Computed properties of CdPb3S3Se (R3m)

This crystal was modelled from MgPb3S3Se (R3m; itself made from Pb4S3Se by substitution) by replacing Mg by Cd.

Structure relaxed by r2SCAN in the program VASP. Also run on that structure: the hybrid HSE06 (VASP). Relaxed separately: PBEsol (VASP) and the machine-learned potential SevenNet-l3i5.

Computing times, on virtual CPUs of a shared Intel Xeon server
Method | k-points | One run
r2SCAN (VASP) | 7×7×7 | 3.5 min on 4 CPUs
PBEsol (VASP) | 7×7×7 | 3.2 min on 1 CPU
LAK (VASP) | 7×7×7 | 20 min on 2 CPUs
rMS-RPBEl (VASP) | 7×7×7 | 7 min on 2 CPUs
HSE06 (VASP) | 4×4×4 | 6.8 min on 16 CPUs
SevenNet-l3i5 | n/a | under 1 s on 1 CPU
One run is the wall time to compute the 8-atom cell from scratch, at fixed geometry with those k-points, plus any analysis of its bands, orbitals and charges, which differs between methods.

Spin-orbit coupling is left out of the properties listed below, though the crystal holds Pb. The formation energy's elemental references include the S8 molecule.

The crystal is trigonal (R3m). Its primitive cell in extended XYZ format, in Å:
8
Lattice="4.1646 0 0 2.0823 -3.6067 0 -2.0823 1.2022 -13.6362" pbc="T T T"
Cd 0 0 -5.146
S 4.165 -2.404 -3.708
S 2.082 -1.202 -6.579
S 0 0 -10.09
Se 0 0 -0.073
Pb 4.165 -2.404 -8.348
Pb 2.082 -1.202 -11.837
Pb 2.082 -1.202 -1.946

Cd has 6 S at 2.80 Å.

At 0 K, SevenNet-l3i5 finds no imaginary vibration in a supercell of 32 atoms.

Band gap (eV): r2SCAN gives 0.90, HSE06 gives 1.08, PBEsol gives 0.45
Formation energy (eV/atom): r2SCAN gives −0.665, PBEsol gives −0.528, SevenNet-l3i5 gives −0.525
Volume per atom (Å³): r2SCAN gives 25.60, PBEsol gives 24.73, SevenNet-l3i5 gives 26.07
Bulk modulus (GPa): SevenNet-l3i5 gives 55
Harmonic-mean electron mass (m_e): r2SCAN gives 0.269, PBEsol gives 0.226
Harmonic-mean hole mass (m_e): r2SCAN gives 0.33, PBEsol gives 0.31

In r2SCAN the gap is indirect; the valence edge is mainly S p, Pb s and Se p.